Relaxed structures: ZnTiO3

The amount of Ir in ZnTiO3 was varied, by putting it in place of one Ti atom in cells of 40 and 20 atoms. In each cell the atoms and the lattice relaxed.

ZnTiO3 (R-3), relaxed in N12 (VASP):
{"group": "R-3", "cell": {"a": 5.048, "c": 13.828}, "sites": [["O", "18f", 0.0164, 0.6457, 0.9211], ["Ti", "6c", 0, 0, 0.3549], ["Zn", "6c", 0, 0, 0.1399]]}

Ir substituting for Ti in ZnTiO3 (R-3), 12.5% Ir, spin-polarized, relaxed in r2SCAN (our DFT code):
{"group": "R3", "cell": {"a": 10.154, "c": 13.918}, "sites": [["Ir", "3a", 0, 0, 0.6562], ["O", "9b", 0.0039, 0.8449, 0.7471], ["O", "9b", 0.0061, 0.8216, 0.078], ["O", "9b", 0.0079, 0.3216, 0.0787], ["O", "9b", 0.0155, 0.1787, 0.5856], ["O", "9b", 0.0192, 0.6754, 0.5871], ["O", "9b", 0.1559, 0.4817, 0.5881], ["O", "9b", 0.1586, 0.0119, 0.2534], ["O", "9b", 0.1751, 0.1554, 0.4111], ["Ti", "3a", 0, 0, 0.3527], ["Ti", "9b", 0.001, 0.4988, 0.3523], ["Ti", "9b", 0.1659, 0.8315, 0.9794], ["Zn", "3a", 0, 0, 0.138], ["Zn", "3a", 0, 0, 0.8677], ["Zn", "9b", 0.0023, 0.5028, 0.8609], ["Zn", "9b", 0.0065, 0.5007, 0.1401]]}

Ir substituting for Ti in ZnTiO3 (R-3), 12.5% Ir, spin-polarized, relaxed in PBEsol (our DFT code):
{"group": "R3", "cell": {"a": 10.118, "c": 13.904}, "sites": [["Ir", "3a", 0, 0, 0.6577], ["O", "9b", 0.003, 0.8446, 0.7483], ["O", "9b", 0.0057, 0.8213, 0.0776], ["O", "9b", 0.0081, 0.3219, 0.0787], ["O", "9b", 0.0151, 0.1779, 0.5855], ["O", "9b", 0.0188, 0.6761, 0.5872], ["O", "9b", 0.1556, 0.4811, 0.5881], ["O", "9b", 0.1587, 0.0121, 0.2531], ["O", "9b", 0.1752, 0.1555, 0.4109], ["Ti", "3a", 0, 0, 0.3519], ["Ti", "9b", 0.0035, 0.4999, 0.352], ["Ti", "9b", 0.1654, 0.8315, 0.9796], ["Zn", "3a", 0, 0, 0.137], ["Zn", "3a", 0, 0, 0.8683], ["Zn", "9b", 0.0031, 0.5032, 0.8601], ["Zn", "9b", 0.0078, 0.5011, 0.1407]]}

Ir substituting for Ti in ZnTiO3 (R-3), 12.5% Ir, spin-polarized, relaxed in N12 (VASP):
{"group": "R3", "cell": {"a": 10.105, "c": 13.886}, "sites": [["Ir", "3a", 0, 0, 0.6568], ["O", "9b", 0.004, 0.8447, 0.7473], ["O", "9b", 0.0059, 0.8214, 0.0775], ["O", "9b", 0.008, 0.3219, 0.0786], ["O", "9b", 0.0162, 0.1788, 0.5858], ["O", "9b", 0.0188, 0.6755, 0.5872], ["O", "9b", 0.1556, 0.4815, 0.5886], ["O", "9b", 0.1586, 0.0122, 0.2533], ["O", "9b", 0.1752, 0.1552, 0.4106], ["Ti", "3a", 0, 0, 0.3531], ["Ti", "9b", 0.0014, 0.4985, 0.3531], ["Ti", "9b", 0.1654, 0.8309, 0.9785], ["Zn", "3a", 0, 0, 0.138], ["Zn", "3a", 0, 0, 0.8672], ["Zn", "9b", 0.0022, 0.5022, 0.86], ["Zn", "9b", 0.0071, 0.5014, 0.1412]]}

Ir substituting for Ti in ZnTiO3 (R-3), 12.5% Ir, spin-polarized, relaxed in HISS (our DFT code):
{"group": "R3", "cell": {"a": 10.113, "c": 13.875}, "sites": [["Ir", "3a", 0, 0, 0.6563], ["O", "9b", 0.0054, 0.8459, 0.7449], ["O", "9b", 0.0064, 0.8212, 0.0773], ["O", "9b", 0.0074, 0.3207, 0.0778], ["O", "9b", 0.0172, 0.1793, 0.5865], ["O", "9b", 0.0197, 0.6744, 0.5879], ["O", "9b", 0.1555, 0.4818, 0.5892], ["O", "9b", 0.1588, 0.0125, 0.2546], ["O", "9b", 0.1747, 0.1545, 0.4103], ["Ti", "3a", 0, 0, 0.3515], ["Ti", "9b", 0.1653, 0.3342, 0.6842], ["Ti", "9b", 0.1659, 0.8314, 0.981], ["Zn", "3a", 0, 0, 0.1369], ["Zn", "3a", 0, 0, 0.8686], ["Zn", "9b", 0.0015, 0.5018, 0.8634], ["Zn", "9b", 0.0059, 0.5007, 0.1383]]}

Ir substituting for Ti in ZnTiO3 (R-3), 25% Ir, spin-polarized, relaxed in r2SCAN (our DFT code):
20
Lattice="-5.079 0 0 -2.5395 -4.3985 0 0 2.9324 9.3209" pbc="T T T"
Ti -2.539 -1.466 0.175
O -3.485 -2.861 1.116
O -5.938 -1.587 1.116
O -3.275 0.05 1.116
Zn -5.079 0 1.99
Zn -5.079 -2.932 2.78
O -6.922 -3.003 3.551
O -4.219 -1.301 3.551
O -1.556 -0.095 3.551
Ti -2.54 -1.466 4.369
Ti -5.079 0 4.963
O -6.059 -1.379 5.743
O -3.395 -0.159 5.743
O -0.704 1.539 5.743
Zn -2.54 1.466 6.591
Zn -2.54 -1.466 7.362
O -4.344 -1.575 8.187
O -1.732 0.151 8.187
O -4.082 1.424 8.187
Ir -5.079 0 9.187

Ir substituting for Ti in ZnTiO3 (R-3), 25% Ir, spin-polarized, relaxed in PBEsol (our DFT code):
20
Lattice="-5.0629 0 0 -2.5314 -4.3846 0 0 2.923 9.3116" pbc="T T T"
Ti -2.531 -1.462 0.17
O -3.478 -2.853 1.118
O -5.916 -1.586 1.118
O -3.263 0.054 1.118
Zn -5.063 0 1.988
Zn -5.063 -2.923 2.782
O -6.902 -2.995 3.549
O -4.206 -1.295 3.549
O -1.55 -0.095 3.549
Ti -2.531 -1.462 4.37
Ti -5.063 0 4.952
O -6.04 -1.376 5.736
O -3.382 -0.158 5.736
O -0.703 1.535 5.736
Zn -2.531 1.462 6.582
Zn -2.531 -1.462 7.348
O -4.329 -1.566 8.178
O -1.723 0.148 8.178
O -4.074 1.418 8.178
Ir -5.063 0 9.18

Ir substituting for Ti in ZnTiO3 (R-3), 25% Ir, spin-polarized, relaxed in N12 (VASP):
20
Lattice="-5.0576 0 0 -2.5288 -4.38 0 0 2.92 9.2988" pbc="T T T"
Ti -2.529 -1.46 0.181
O -3.471 -2.849 1.108
O -5.912 -1.582 1.108
O -3.26 0.051 1.108
Zn -5.058 0 1.992
Zn -5.058 -2.92 2.775
O -6.896 -2.99 3.546
O -4.2 -1.293 3.546
O -1.549 -0.097 3.546
Ti -2.529 -1.46 4.35
Ti -5.058 0 4.96
O -6.034 -1.372 5.724
O -3.381 -0.16 5.724
O -0.7 1.532 5.724
Zn -2.529 1.46 6.582
Zn -2.529 -1.46 7.337
O -4.327 -1.569 8.172
O -1.724 0.152 8.172
O -4.064 1.417 8.172
Ir -5.058 0 9.16
